Relaxed structures: Ni2InSb

In Ni2InSb, every Ni atom was replaced by Co or Au. Each began in the structure of Ni2InSb, and the atoms and the lattice relaxed within its symmetry.

Au2InSb (P21/m), held on the lattice of Ni2InSb, relaxed in PBE:
{"group": "P2_1/m", "cell": {"a": 5.166, "b": 5.067, "c": 5.298, "beta": 97.28}, "sites": [["Au", "2e", 0.0461, 0.75, 0.1584], ["Au", "2e", 0.3661, 0.25, 0.2154], ["In", "2e", 0.1182, 0.75, 0.6608], ["Sb", "2e", 0.4449, 0.25, 0.7248]]}
